Computed properties of Hf4C2AsS (P-6m2)

The starting structure is a calculated one from the Open Quantum Materials Database.

Method
We optimised the atoms and lattice with plane-wave r2SCAN in our DFT code, keeping the symmetry. For comparison we relaxed it with PBEsol (our DFT code) and the machine-learned potential SevenNet-l3i5.

Computing times, on virtual CPUs of a shared AMD EPYC server
Method | k-points | One run
r2SCAN (our DFT code) | 14×14×3 | 98 s on 1 CPU
r2SCAN (VASP) | 14×14×3 | not given
PBEsol (our DFT code) | 14×14×3 | 65 s on 1 CPU
r2SCAN+SOC (our DFT code) | 14×14×3 | 1.9 min on 2 CPUs
HSE06 (our DFT code) | 13×13×3 | 58 s on 12 CPUs
SevenNet-l3i5 | n/a | under 1 s on 1 CPU
One run is the wall time to compute the 8-atom cell from scratch, at fixed geometry with those k-points, plus any analysis of its bands, orbitals and charges, which differs between methods.

The formation energy's elemental references include diamond-cubic C and the S8 molecule. The density of states is a broadened average over interpolated bands, and can be 20% or more from the value at the Fermi level itself.

Properties
Formation energy (eV/atom): r2SCAN gives −1.328, PBEsol gives −1.242, SevenNet-l3i5 gives −1.194
Volume per atom (Å³): r2SCAN gives 15.33, PBEsol gives 14.95, SevenNet-l3i5 gives 15.48
Bulk modulus (GPa): PBEsol gives 185, SevenNet-l3i5 gives 167
Density of states at E_F (states/eV per atom): r2SCAN gives 0.33, PBEsol gives 0.33
Shear modulus (GPa): PBEsol gives 123, SevenNet-l3i5 gives 79
Debye temperature from elasticity (K): PBEsol gives 434, SevenNet-l3i5 gives 352
Highest phonon at Γ (cm⁻¹): PBEsol gives 585, SevenNet-l3i5 gives 565

It has no band gap in r2SCAN, and the states at the Fermi level are mainly Hf d. It has none in HSE06 either.

Stability
At 0 K, PBEsol finds no imaginary vibration at the zone centre.

Structure
Hexagonal, P-6m2 (No. 187), with a = 3.407 Å, c = 12.204 Å
C 2h (1/3, 2/3, 0.2550)
S 1b (0, 0, 1/2)
As 1e (2/3, 1/3, 0)
Hf 2i (2/3, 1/3, 0.3523), 2g (0, 0, 0.1536)